Trigonal BeMn3Se4 from first principles

This crystal was derived from BeZn3Se4 (R3m; itself made from ZnSe by substitution) by replacing Zn by Mn.

The geometry is from HSE06 (our DFT code, 420 eV cutoff) under symmetry constraints. Values from r2SCAN (our DFT code) and the machine-learned potential PET-OMat-S follow a separate relaxation.

Computing times, on virtual CPUs of a shared Intel Xeon server
Method | k-points | One run
HSE06 (our DFT code) | 6×6×6 | 2.4 min on 12 CPUs
r2SCAN (our DFT code) | 10×10×10 | 2.6 min on 6 CPUs
r2SCAN+rVV10 (our DFT code) | 10×10×10 | 2.9 min on 4 CPUs
PET-OMat-S | n/a | under 1 s on 1 CPU
PBEsol+DMFT (w2dynamics) | 10×10×10 | not given
One run is the wall time to compute the 8-atom cell from scratch, at fixed geometry with those k-points, plus any analysis of its bands, orbitals and charges, which differs between methods. Semilocal runs correct the energies, forces and stresses of HSE06 (our DFT code) for a coarse k-mesh, and a single run's time leaves them out. DMFT's k-points and times are for primitive cells, which can have fewer atoms, and one run covers its bands and all the iterations of its loop.

The formation energy's elemental references include antiferromagnetic fcc Mn. Bulk BeMn3Se4 was computed with parallel spins. At its relaxed geometry under PBEsol, the lower of two antiparallel starts ends about 270 meV per magnetic atom lower, so the moment, gap and stability given are not the ground state's.

The crystal is trigonal (R3m). Its primitive cell in POSCAR format:
BeMn3Se4
1.0
-4.0428 0 0
2.0214 -3.5011 0
2.0214 1.167 13.5485
Be Mn Se
1 3 4
Direct
0.0019 0.0009 0.0028
0.5107 0.2554 0.7661
0.0016 0.5008 0.5024
0.4926 0.7463 0.2389
0.6368 0.3184 0.9551
0.1275 0.5637 0.6912
0.6184 0.8092 0.4276
0.1106 0.0553 0.1659

Property | HSE06 | r2SCAN | PET-OMat-S
Band gap (eV) | 1.79 | 0.73 | n/a
Formation energy (eV/atom) | −0.931 | −0.840 | −0.431
Spin moment per atom (μB) | 1.88 | 1.88 | n/a
Volume per atom (Å³) | 23.97 | 23.64 | 23.72

All-electron LDA in the program FLEUR disagrees on the band gap, giving 0.00 eV. SOGGA typically makes a semiconductor's gap 1.2 eV too narrow. SOGGA in the program VASP disagrees on the band gap, giving 0.00 eV. Dynamical mean-field theory (PBEsol+DMFT in w2dynamics; U = 6 eV and J = 0.76 eV on Mn d; a static U of 3 eV on Se p) describes the paramagnet at 600 K. Such results depend on U and J, and a gap is typically 0.6 eV off. The paramagnet is an insulator, whose gap is set by a wide band with few states. It has a gap of about 2.2 eV and unscreened d moments of up to 4.8 μB.

At 0 K, PET-OMat-S finds no imaginary vibration in a supercell of 32 atoms.